Computed properties of Sn3GeTe8 (P2/m)

This crystal was derived from Sn3GeSe8 (P-3m1; itself made from SnSe2 by substitution) by rearranging the Ge and Sn atoms into a pattern of space group P2/m, then replacing Se by Te.

rev-vdW-DF2: plane-wave DFT (VASP), gave the structure
r2SCAN+rVV10: meta-GGA DFT (VASP), at the rev-vdW-DF2 geometry

Computing times, on virtual CPUs of a shared server
Method | k-points | One run
rev-vdW-DF2 (VASP) | 4×7×3 | 2.5 min on 6 CPUs
r2SCAN+rVV10 (VASP) | 4×7×3 | 3.1 min on 4 CPUs
One run is the wall time to compute the 12-atom cell from scratch, at fixed geometry with those k-points, plus any analysis of its bands, orbitals and charges, which differs between methods.

The density of states is a broadened average over interpolated bands, and can be 20% or more from the value at the Fermi level itself.

Property | rev-vdW-DF2 | r2SCAN+rVV10
Formation energy (eV/atom) | −0.095 | n/a
Volume per atom (Å³) | 30.38 | n/a
Density of states within 0.4 eV of E_F (states/eV per atom) | 0.63 | 0.57

It has no band gap in rev-vdW-DF2, and the states at the Fermi level are mainly Te p.

The crystal is monoclinic (P2/m). Its primitive cell in extended XYZ format, in Å:
12
Lattice="6.4509 -3.7244 -0.0221 2.1641 3.7483 0 -0.0297 0.0172 11.3069" pbc="T T T"
Ge 0 0 0
Sn -0.015 0.009 5.653
Sn 4.308 0.012 -0.011
Sn 4.293 0.021 5.642
Te 2.134 1.267 3.891
Te 2.072 1.303 9.639
Te 6.513 -1.262 1.645
Te 6.451 -1.226 7.394
Te 4.286 -2.475 3.843
Te 4.317 -2.493 9.593
Te 2.104 -1.215 1.692
Te 2.135 -1.233 7.442